Computed properties of CaZnW2O8 (I-4)

CaZnW2O8 was modelled from CaWO4 (C2/c) by replacing 50% of the Ca by Zn in an ordered pattern.

Method
VASP relaxed the cell in HSE06, with PBE PAW potentials (O, Ca_sv, Zn, W_sv), a 520 eV cutoff, Gaussian smearing of 0.02 eV, 25% exact exchange screened at 0.2 1/Å, and energies, forces and stresses corrected to twice the k-points along each axis by r2SCAN's change. A copy was also relaxed with r2SCAN (VASP) and the machine-learned potential PET-OMat-S.

Computing times, on virtual CPUs of a shared Intel Xeon server
Method | k-points | One run
HSE06 (VASP) | 3×3×3 | 9.6 min on 16 CPUs
r2SCAN (VASP) | 6×6×6 | 4.3 min on 4 CPUs
OFR2 (VASP) | 6×6×6 | 2.3 min on 4 CPUs
TPSSh (VASP) | 3×3×3 | 7.6 min on 12 CPUs
PET-OMat-S | n/a | under 1 s on 1 CPU
One run is the wall time to compute the 12-atom cell from scratch, at fixed geometry with those k-points, plus any analysis of its bands, orbitals and charges, which differs between methods. Semilocal runs correct the energies, forces and stresses of HSE06 (VASP) and TPSSh (VASP) for a coarse k-mesh, and a single run's time leaves them out.

A machine-learned potential finds that this structure, once disturbed, distorts and gains at least 38 meV per atom. Spin-orbit coupling is left out of the properties listed below, though the crystal holds W. The HSE06 k-mesh is coarse, which can put its gap about 0.05 eV off.

Properties
Method | Band gap (eV) | Formation energy (eV/atom) | Volume per atom (Å³) | Harmonic-mean electron mass (m_e)
HSE06 | 4.27 | −2.219 | 12.10 | n/a
r2SCAN | 3.15 | −2.412 | 11.97 | 1.020
PET-OMat-S | n/a | n/a | 12.47 | n/a

In HSE06 the gap is nearly direct; the valence edge is mainly O p.

Stability
At 0 K, PET-OMat-S finds it unstable, with imaginary vibration at the zone centre (down to 38i cm⁻¹).

Structure
{"space_group": "I-4 (No. 82)", "abc_angstrom": [5.146, 5.146, 10.968], "angles": [90, 90, 90], "sites": [["O", "8g", 0.2476, 0.1512, 0.4092], ["O", "8g", 0.1673, 0.2572, 0.1635], ["Zn", "2d", 0.5, 0, 0.25], ["Ca", "2a", 0, 0, 0], ["W", "2c", 0, 0.5, 0.25], ["W", "2b", 0, 0, 0.5]]}